Relaxed structures from a DFT study of interstitial Cu in Ge (Fd-3m)

They can include metastable forms, forms that only their symmetry keeps from distorting, and reference structures, such as a clean host or a free molecule. Many lattices were held, and may come from another functional.

A supercell with the defect (1 Cu and 64 Ge atoms, charge +1), relaxed in r2SCAN:
65
Lattice="0 0 11.3609 0 -11.3609 0 11.3609 0 0" pbc="T T T"
Ge 0.733 -10.657 0.704
Ge 6.303 -10.681 0.678
Ge 3.541 -7.81 0.712
Ge 9.263 -7.724 0.676
Ge 0.72 -4.972 0.705
Ge 6.39 -4.961 0.712
Ge 9.236 -2.152 0.706
Ge 3.553 -2.141 0.705
Cu 8.525 -9.945 1.414
Ge 4.953 -9.228 2.133
Ge 2.132 -6.384 2.131
Ge 7.809 -6.373 2.131
Ge 4.965 -3.552 2.131
Ge 10.656 -3.563 2.125
Ge 2.144 -0.715 2.124
Ge 10.743 -9.202 2.158
Ge 7.782 -0.799 2.159
Ge 6.407 -7.827 3.535
Ge 9.228 -4.961 3.55
Ge 0.74 -2.158 3.527
Ge 9.263 -10.682 3.637
Ge 3.54 -10.649 3.551
Ge 0.728 -7.759 3.602
Ge 3.561 -4.981 3.55
Ge 6.339 -2.147 3.603
Ge 2.132 -9.231 4.977
Ge 7.809 -9.229 4.989
Ge 4.984 -6.404 4.957
Ge 10.63 -6.366 4.994
Ge 2.143 -3.562 4.972
Ge 7.81 -3.552 4.977
Ge 10.706 -0.765 4.983
Ge 4.945 -0.69 4.996
Ge 0.72 -10.656 6.389
Ge 6.39 -10.648 6.4
Ge 3.56 -7.811 6.38
Ge 9.229 -7.81 6.4
Ge 0.715 -4.963 6.398
Ge 6.389 -4.98 6.38
Ge 3.542 -2.135 6.399
Ge 9.236 -2.141 6.389
Ge 4.964 -9.23 7.808
Ge 10.656 -9.236 7.798
Ge 2.142 -6.389 7.798
Ge 7.81 -6.383 7.808
Ge 4.97 -3.56 7.8
Ge 10.656 -3.544 7.817
Ge 2.124 -0.714 7.818
Ge 7.818 -0.713 7.797
Ge 3.553 -10.655 9.22
Ge 9.237 -10.656 9.209
Ge 0.74 -7.834 9.202
Ge 6.338 -7.757 9.212
Ge 3.542 -4.962 9.225
Ge 9.235 -4.972 9.22
Ge 6.416 -2.157 9.203
Ge 0.7 -2.121 9.241
Ge 2.144 -9.237 10.647
Ge 7.781 -9.201 10.559
Ge 10.706 -6.377 10.595
Ge 7.818 -3.563 10.647
Ge 2.124 -3.544 10.647
Ge 4.958 -0.765 10.596
Ge 4.945 -6.365 10.67
Ge 10.638 -0.698 10.664

A supercell with the defect (1 Cu and 216 Ge atoms, charge +1), relaxed in r2SCAN:
217
Lattice="0 0 17.0413 0 -17.0413 0 17.0413 0 0" pbc="T T T"
Ge 11.979 -16.359 0.682
Ge 0.735 -16.339 0.702
Ge 6.389 -16.333 0.708
Ge 3.556 -13.491 0.711
Ge 9.214 -13.485 0.712
Ge 14.939 -13.399 0.682
Ge 0.721 -10.641 0.711
Ge 6.388 -10.648 0.71
Ge 12.065 -10.634 0.712
Ge 3.554 -7.81 0.708
Ge 9.228 -7.808 0.71
Ge 14.913 -7.809 0.708
Ge 0.717 -4.98 0.704
Ge 6.39 -4.975 0.708
Ge 12.071 -4.976 0.711
Ge 14.919 -2.156 0.702
Ge 3.56 -2.137 0.704
Ge 9.221 -2.141 0.711
Cu 14.201 -15.621 1.42
Ge 4.972 -14.909 2.132
Ge 10.625 -14.903 2.138
Ge 2.14 -12.06 2.129
Ge 7.801 -12.064 2.136
Ge 13.483 -12.045 2.138
Ge 4.971 -9.227 2.132
Ge 10.644 -9.221 2.136
Ge 16.331 -9.225 2.129
Ge 2.133 -6.393 2.131
Ge 7.806 -6.391 2.132
Ge 13.489 -6.392 2.132
Ge 4.973 -3.553 2.131
Ge 10.64 -3.56 2.129
Ge 16.337 -3.567 2.129
Ge 2.147 -0.716 2.129
Ge 7.805 -0.71 2.129
Ge 16.423 -14.883 2.158
Ge 13.463 -0.802 2.158
Ge 12.077 -13.497 3.544
Ge 0.712 -7.81 3.55
Ge 3.558 -4.978 3.548
Ge 0.734 -2.154 3.532
Ge 6.39 -2.132 3.55
Ge 14.939 -16.359 3.642
Ge 3.556 -16.331 3.55
Ge 9.214 -16.33 3.556
Ge 6.387 -13.488 3.553
Ge 0.735 -13.439 3.602
Ge 9.231 -10.651 3.55
Ge 3.555 -10.644 3.554
Ge 14.91 -10.634 3.556
Ge 6.393 -7.814 3.551
Ge 12.068 -7.807 3.553
Ge 9.224 -4.975 3.554
Ge 14.91 -4.976 3.55
Ge 12.019 -2.155 3.602
Ge 2.14 -14.912 4.981
Ge 7.801 -14.905 4.978
Ge 13.483 -14.903 4.996
Ge 4.969 -12.067 4.975
Ge 10.651 -12.071 4.97
Ge 16.313 -12.047 4.994
Ge 2.129 -9.226 4.973
Ge 7.811 -9.231 4.973
Ge 13.485 -9.221 4.978
Ge 4.973 -6.393 4.973
Ge 10.646 -6.389 4.975
Ge 16.331 -6.391 4.973
Ge 2.141 -3.561 4.974
Ge 13.492 -3.56 4.981
Ge 7.806 -3.549 4.973
Ge 16.383 -0.762 4.996
Ge 4.971 -0.71 4.973
Ge 10.627 -0.692 4.994
Ge 0.721 -16.33 6.4
Ge 6.388 -16.332 6.394
Ge 12.065 -16.33 6.407
Ge 3.555 -13.487 6.397
Ge 9.231 -13.491 6.39
Ge 14.91 -13.485 6.407
Ge 12.071 -10.651 6.39
Ge 0.714 -10.64 6.401
Ge 6.391 -10.65 6.392
Ge 3.552 -7.811 6.391
Ge 9.23 -7.812 6.392
Ge 14.912 -7.808 6.394
Ge 0.713 -4.975 6.39
Ge 6.391 -4.973 6.391
Ge 12.067 -4.975 6.397
Ge 3.555 -2.133 6.39
Ge 9.22 -2.134 6.401
Ge 14.91 -2.141 6.4
Ge 4.971 -14.91 7.815
Ge 10.644 -14.905 7.82
Ge 16.331 -14.912 7.816
Ge 2.129 -12.068 7.815
Ge 7.811 -12.068 7.811
Ge 13.485 -12.064 7.82
Ge 4.97 -9.229 7.812
Ge 10.648 -9.231 7.811
Ge 16.329 -9.223 7.818
Ge 2.131 -6.39 7.813
Ge 7.809 -6.39 7.812
Ge 13.489 -6.391 7.815
Ge 4.97 -3.551 7.813
Ge 16.335 -3.557 7.815
Ge 10.648 -3.549 7.815
Ge 2.137 -0.714 7.815
Ge 7.803 -0.708 7.818
Ge 13.492 -0.71 7.816
Ge 3.554 -16.333 9.231
Ge 9.228 -16.332 9.233
Ge 14.913 -16.333 9.233
Ge 0.712 -13.491 9.231
Ge 6.393 -13.49 9.228
Ge 12.068 -13.488 9.235
Ge 3.552 -10.65 9.231
Ge 9.23 -10.65 9.23
Ge 14.912 -10.648 9.233
Ge 0.712 -7.808 9.234
Ge 6.391 -7.811 9.23
Ge 12.07 -7.814 9.228
Ge 3.552 -4.972 9.23
Ge 9.23 -4.973 9.231
Ge 14.913 -4.975 9.231
Ge 0.714 -2.135 9.229
Ge 6.388 -2.133 9.234
Ge 12.071 -2.132 9.231
Ge 2.133 -14.911 10.648
Ge 13.489 -14.909 10.649
Ge 4.973 -12.069 10.648
Ge 10.648 -6.393 10.648
Ge 13.491 -3.553 10.648
Ge 16.334 -0.713 10.647
Ge 7.806 -14.91 10.65
Ge 10.646 -12.067 10.652
Ge 16.331 -12.069 10.65
Ge 2.131 -9.229 10.651
Ge 7.809 -9.229 10.651
Ge 13.489 -9.227 10.65
Ge 4.97 -6.39 10.651
Ge 16.332 -6.388 10.654
Ge 2.131 -3.551 10.652
Ge 7.808 -3.551 10.651
Ge 4.967 -0.711 10.654
Ge 10.649 -0.71 10.65
Ge 0.717 -16.337 12.061
Ge 6.39 -16.333 12.067
Ge 12.071 -16.331 12.066
Ge 3.558 -13.493 12.063
Ge 9.224 -13.487 12.066
Ge 14.91 -13.491 12.066
Ge 0.713 -10.652 12.067
Ge 6.391 -10.65 12.069
Ge 12.067 -10.644 12.066
Ge 3.552 -7.811 12.069
Ge 9.23 -7.811 12.069
Ge 14.913 -7.81 12.067
Ge 0.713 -4.97 12.071
Ge 6.391 -4.972 12.069
Ge 12.073 -4.978 12.063
Ge 3.55 -2.133 12.071
Ge 9.232 -2.133 12.067
Ge 14.917 -2.137 12.061
Ge 4.973 -14.911 13.488
Ge 10.64 -14.912 13.481
Ge 16.337 -14.913 13.474
Ge 2.141 -12.067 13.481
Ge 7.806 -12.068 13.492
Ge 13.492 -12.06 13.481
Ge 4.97 -9.229 13.49
Ge 10.648 -9.226 13.492
Ge 16.335 -9.226 13.484
Ge 2.131 -6.39 13.49
Ge 7.808 -6.39 13.49
Ge 13.491 -6.393 13.488
Ge 4.969 -3.551 13.49
Ge 10.647 -3.561 13.481
Ge 16.331 -3.55 13.492
Ge 2.13 -0.71 13.492
Ge 7.806 -0.714 13.484
Ge 13.492 -0.716 13.474
Ge 3.56 -16.337 14.904
Ge 9.221 -16.33 14.901
Ge 14.919 -16.339 14.886
Ge 0.734 -13.509 14.887
Ge 6.39 -13.491 14.909
Ge 12.019 -13.439 14.886
Ge 3.555 -10.652 14.908
Ge 9.22 -10.64 14.908
Ge 14.91 -10.641 14.901
Ge 0.714 -7.812 14.907
Ge 6.388 -7.808 14.909
Ge 12.071 -7.81 14.909
Ge 3.55 -4.97 14.908
Ge 9.232 -4.975 14.908
Ge 14.917 -4.98 14.904
Ge 12.089 -2.154 14.887
Ge 0.71 -2.13 14.912
Ge 6.392 -2.135 14.907
Ge 13.463 -14.883 16.239
Ge 2.147 -14.913 16.326
Ge 7.805 -14.912 16.331
Ge 4.971 -12.069 16.332
Ge 10.627 -12.047 16.349
Ge 16.383 -12.046 16.28
Ge 2.137 -9.226 16.327
Ge 7.803 -9.223 16.333
Ge 13.492 -9.225 16.331
Ge 4.967 -6.388 16.33
Ge 10.649 -6.391 16.332
Ge 16.334 -6.394 16.328
Ge 7.806 -3.557 16.327
Ge 13.492 -3.567 16.326
Ge 2.13 -3.55 16.331
Ge 10.626 -0.762 16.28
Ge 4.974 -0.713 16.328
Ge 16.325 -0.704 16.337

A supercell with the defect (1 Cu and 64 Ge atoms, charge +1), relaxed in HSE06 with r2SCAN's correction to the forces for the k-mesh:
65
Lattice="0 0 11.3504 0 -11.3504 0 11.3504 0 0" pbc="T T T"
Cu 9.232 -10.659 0.69
Ge 0.725 -10.634 0.717
Ge 6.35 -10.632 0.719
Ge 3.538 -7.797 0.717
Ge 9.212 -7.767 0.717
Ge 0.698 -4.955 0.721
Ge 6.379 -4.956 0.717
Ge 3.537 -2.116 0.721
Ge 9.215 -2.144 0.717
Ge 4.949 -9.202 2.149
Ge 2.127 -6.366 2.13
Ge 7.783 -6.367 2.149
Ge 4.947 -3.546 2.129
Ge 2.119 -0.708 2.15
Ge 10.666 -9.171 2.179
Ge 10.641 -3.536 2.15
Ge 7.752 -0.736 2.182
Ge 3.538 -10.633 3.553
Ge 9.213 -10.632 3.583
Ge 0.737 -7.76 3.59
Ge 6.371 -7.789 3.561
Ge 3.539 -4.958 3.557
Ge 9.215 -4.956 3.553
Ge 6.34 -2.157 3.592
Ge 0.705 -2.122 3.566
Ge 2.126 -9.221 4.985
Ge 7.784 -9.201 4.983
Ge 4.955 -6.373 4.977
Ge 10.624 -6.367 4.983
Ge 2.122 -3.54 4.977
Ge 7.803 -3.545 4.985
Ge 4.949 -0.691 4.984
Ge 10.639 -0.706 4.985
Ge 0.698 -10.629 6.396
Ge 6.379 -10.633 6.394
Ge 3.539 -7.793 6.392
Ge 9.215 -7.797 6.394
Ge 0.707 -4.959 6.391
Ge 6.375 -4.958 6.392
Ge 3.541 -2.125 6.391
Ge 9.211 -2.116 6.395
Ge 4.946 -9.221 7.804
Ge 10.641 -9.2 7.814
Ge 2.122 -6.373 7.81
Ge 7.803 -6.365 7.805
Ge 4.955 -3.54 7.81
Ge 10.622 -3.549 7.801
Ge 2.132 -0.69 7.801
Ge 7.782 -0.708 7.813
Ge 3.537 -10.629 9.234
Ge 9.215 -10.633 9.207
Ge 0.705 -7.784 9.228
Ge 6.339 -7.758 9.192
Ge 3.541 -4.959 9.225
Ge 9.211 -4.955 9.234
Ge 0.75 -2.168 9.182
Ge 6.367 -2.123 9.227
Ge 2.119 -9.2 10.642
Ge 7.75 -9.168 10.613
Ge 10.639 -6.365 10.644
Ge 7.782 -3.537 10.642
Ge 10.686 -0.753 10.597
Ge 4.949 -0.706 10.644
Ge 4.948 -6.367 10.659
Ge 2.132 -3.55 10.66

A supercell with the defect (1 Cu and 64 Ge atoms, charge +1), relaxed in HSE06 with r2SCAN's correction to the forces for the k-mesh:
65
Lattice="0 0 11.3504 0 -11.3504 0 11.3504 0 0" pbc="T T T"
Ge 6.293 -10.678 0.673
Ge 0.727 -10.642 0.709
Ge 3.537 -7.802 0.713
Ge 9.259 -7.712 0.673
Ge 0.718 -4.964 0.707
Ge 6.383 -4.956 0.713
Ge 3.546 -2.137 0.707
Ge 9.223 -2.146 0.709
Cu 8.513 -9.932 1.419
Ge 4.948 -9.222 2.129
Ge 2.13 -6.376 2.13
Ge 7.803 -6.367 2.129
Ge 10.642 -3.557 2.125
Ge 4.957 -3.548 2.13
Ge 2.138 -0.711 2.125
Ge 10.732 -9.185 2.165
Ge 7.767 -0.801 2.165
Ge 3.537 -10.638 3.548
Ge 6.402 -7.821 3.529
Ge 3.557 -4.976 3.549
Ge 9.219 -4.956 3.548
Ge 0.738 -2.157 3.525
Ge 9.259 -10.678 3.638
Ge 0.729 -7.747 3.604
Ge 6.328 -2.148 3.604
Ge 2.13 -9.22 4.975
Ge 7.803 -9.222 4.984
Ge 4.98 -6.399 4.951
Ge 10.619 -6.356 4.994
Ge 2.139 -3.558 4.969
Ge 7.801 -3.548 4.975
Ge 10.698 -0.766 4.986
Ge 4.937 -0.687 4.994
Ge 0.718 -10.643 6.386
Ge 6.383 -10.638 6.395
Ge 3.557 -7.801 6.375
Ge 9.219 -7.802 6.395
Ge 0.713 -4.955 6.395
Ge 6.383 -4.976 6.375
Ge 3.536 -2.132 6.395
Ge 9.224 -2.137 6.386
Ge 4.957 -9.22 7.802
Ge 10.642 -9.226 7.793
Ge 2.139 -6.381 7.793
Ge 7.801 -6.376 7.802
Ge 4.962 -3.558 7.793
Ge 10.643 -3.537 7.813
Ge 2.118 -0.711 7.813
Ge 7.807 -0.711 7.793
Ge 3.546 -10.643 9.213
Ge 9.223 -10.642 9.204
Ge 0.738 -7.825 9.194
Ge 6.328 -7.747 9.202
Ge 3.536 -4.955 9.219
Ge 9.224 -4.964 9.213
Ge 6.407 -2.157 9.194
Ge 0.695 -2.114 9.237
Ge 7.767 -9.185 10.55
Ge 2.138 -9.226 10.64
Ge 10.698 -6.365 10.584
Ge 7.807 -3.557 10.64
Ge 2.118 -3.537 10.639
Ge 4.946 -0.766 10.584
Ge 4.937 -6.356 10.663
Ge 10.623 -0.692 10.659

A supercell with the defect (1 Cu and 64 Ge atoms, charge +1), relaxed in PBEsol with r2SCAN's correction to the forces for the k-mesh:
65
Lattice="0 0 11.4023 0 -11.4023 0 11.4023 0 0" pbc="T T T"
Ge 0.723 -10.682 0.721
Ge 6.387 -10.681 0.719
Cu 9.273 -10.699 0.691
Ge 3.554 -7.836 0.722
Ge 9.255 -7.811 0.719
Ge 0.699 -4.978 0.724
Ge 6.411 -4.979 0.721
Ge 3.552 -2.125 0.724
Ge 9.258 -2.148 0.721
Ge 2.135 -6.395 2.138
Ge 4.97 -3.561 2.138
Ge 4.975 -9.245 2.158
Ge 10.711 -9.218 2.184
Ge 7.82 -6.399 2.159
Ge 10.691 -3.55 2.161
Ge 2.127 -0.712 2.161
Ge 7.794 -0.734 2.185
Ge 3.554 -10.681 3.568
Ge 9.258 -10.682 3.593
Ge 0.738 -7.794 3.607
Ge 6.401 -7.825 3.578
Ge 3.556 -4.981 3.573
Ge 9.257 -4.978 3.568
Ge 6.369 -2.163 3.607
Ge 0.71 -2.133 3.585
Ge 2.134 -9.264 5.006
Ge 7.82 -9.245 5.004
Ge 4.977 -6.402 5
Ge 10.67 -6.396 5.007
Ge 2.134 -3.558 5
Ge 7.838 -3.56 5.006
Ge 4.971 -0.692 5.007
Ge 10.687 -0.71 5.007
Ge 0.7 -10.678 6.425
Ge 6.411 -10.681 6.425
Ge 3.555 -7.829 6.42
Ge 9.257 -7.835 6.425
Ge 0.712 -4.982 6.42
Ge 6.404 -4.98 6.42
Ge 3.558 -2.136 6.42
Ge 9.252 -2.125 6.424
Ge 4.969 -9.263 7.84
Ge 2.134 -6.402 7.844
Ge 7.838 -6.394 7.84
Ge 4.977 -3.558 7.844
Ge 10.669 -3.567 7.836
Ge 2.141 -0.692 7.837
Ge 10.69 -9.242 7.853
Ge 7.818 -0.713 7.852
Ge 6.366 -7.791 9.235
Ge 0.752 -2.177 9.224
Ge 3.554 -10.678 9.278
Ge 9.257 -10.682 9.256
Ge 0.71 -7.818 9.27
Ge 3.557 -4.982 9.267
Ge 9.253 -4.978 9.277
Ge 6.394 -2.135 9.268
Ge 2.126 -9.243 10.691
Ge 7.788 -9.214 10.663
Ge 4.97 -6.395 10.711
Ge 10.686 -6.397 10.693
Ge 2.14 -3.566 10.71
Ge 7.818 -3.551 10.69
Ge 10.728 -0.751 10.654
Ge 4.973 -0.71 10.693

A supercell with the defect (1 Cu and 64 Ge atoms, charge +1), relaxed in PBEsol with r2SCAN's correction to the forces for the k-mesh:
65
Lattice="0 0 11.4023 0 -11.4023 0 11.4023 0 0" pbc="T T T"
Ge 0.729 -10.69 0.712
Ge 6.329 -10.724 0.678
Ge 3.551 -7.839 0.719
Ge 9.299 -7.755 0.678
Ge 0.72 -4.991 0.708
Ge 6.413 -4.976 0.719
Ge 9.265 -2.154 0.712
Ge 3.566 -2.146 0.708
Cu 8.552 -9.977 1.425
Ge 4.972 -9.264 2.138
Ge 2.135 -6.406 2.143
Ge 7.839 -6.397 2.138
Ge 4.981 -3.561 2.143
Ge 10.69 -3.576 2.131
Ge 2.151 -0.713 2.131
Ge 10.774 -9.23 2.173
Ge 7.804 -0.797 2.173
Ge 6.435 -7.861 3.542
Ge 0.747 -2.172 3.534
Ge 3.551 -10.683 3.564
Ge 9.299 -10.724 3.648
Ge 0.723 -7.778 3.624
Ge 3.575 -5 3.565
Ge 9.258 -4.976 3.564
Ge 6.353 -2.148 3.624
Ge 2.135 -9.26 4.996
Ge 7.839 -9.264 5.005
Ge 5.006 -6.431 4.971
Ge 10.661 -6.38 5.022
Ge 2.15 -3.576 4.992
Ge 7.834 -3.561 4.996
Ge 10.751 -0.774 4.999
Ge 4.955 -0.683 5.022
Ge 0.72 -10.694 6.411
Ge 6.413 -10.683 6.427
Ge 3.575 -7.837 6.402
Ge 9.258 -7.839 6.427
Ge 0.716 -4.976 6.426
Ge 6.412 -5 6.402
Ge 3.551 -2.141 6.426
Ge 9.269 -2.146 6.411
Ge 4.981 -9.26 7.842
Ge 10.69 -9.271 7.826
Ge 2.15 -6.41 7.827
Ge 7.834 -6.406 7.842
Ge 4.985 -3.576 7.827
Ge 7.846 -0.713 7.826
Ge 10.691 -3.551 7.851
Ge 2.126 -0.714 7.851
Ge 9.265 -10.69 9.248
Ge 0.747 -7.868 9.23
Ge 6.443 -2.172 9.23
Ge 3.566 -10.694 9.257
Ge 6.353 -7.778 9.254
Ge 3.551 -4.976 9.261
Ge 9.269 -4.991 9.257
Ge 0.695 -2.12 9.282
Ge 7.804 -9.23 10.605
Ge 10.751 -6.403 10.629
Ge 4.978 -0.774 10.629
Ge 2.151 -9.271 10.689
Ge 4.955 -6.38 10.719
Ge 2.126 -3.551 10.688
Ge 7.846 -3.576 10.689
Ge 10.668 -0.691 10.711
